Ni3AgSn2Sb (Cm)

The starting structure is that of Ni3Sn4 (C2/m), with 1/4 of the Sn replaced by Ag and 1/4 of the Sn replaced by Sb in one ordered arrangement.

r2SCAN: meta-GGA DFT (VASP), gave the structure
PBEsol: plane-wave DFT (VASP), relaxed for itself
SevenNet-l3i5: machine-learned potential, relaxed for itself

Computing times, on virtual CPUs of a shared Intel Xeon server
Method | k-points | One run
r2SCAN (VASP) | 9×9×8 | 4 min on 16 CPUs
PBEsol (VASP) | 9×9×8 | 4.5 min on 2 CPUs
LAK (VASP) | 9×9×8 | 11 min on 6 CPUs
SevenNet-l3i5 | n/a | under 1 s on 1 CPU
One run is the wall time to compute the 7-atom cell from scratch, at fixed geometry with those k-points, plus any analysis of its bands, orbitals and charges, which differs between methods.

The properties listed below are for a state with no moment on Ni. The density of states is a broadened average over interpolated bands, and can be 20% or more from the value at the Fermi level itself.

{"space_group": "Cm (No. 8)", "abc_angstrom": [12.108, 4.13, 5.041], "angles": [90, 106.43, 90], "sites": [["Ni", "2a", 0.9988, 0, 0.0086], ["Ni", "2a", 0.7861, 0, 0.6652], ["Ni", "2a", 0.2286, 0, 0.3235], ["Ag", "2a", 0.575, 0, 0.3309], ["Sn", "2a", 0.4296, 0, 0.721], ["Sn", "2a", 0.1564, 0, 0.767], ["Sb", "2a", 0.8257, 0, 0.1837]]}

Formation energy (eV/atom): r2SCAN gives −0.068, PBEsol gives −0.154, SevenNet-l3i5 gives −0.133
Volume per atom (Å³): r2SCAN gives 17.27, PBEsol gives 16.89, SevenNet-l3i5 gives 17.71
Bulk modulus (GPa): SevenNet-l3i5 gives 93
Density of states at E_F (states/eV per atom): r2SCAN gives 0.43, PBEsol gives 0.46

It has no band gap in r2SCAN, and the states at the Fermi level are mainly Ni d.

At 0 K, SevenNet-l3i5 finds no imaginary vibration in a supercell of 56 atoms.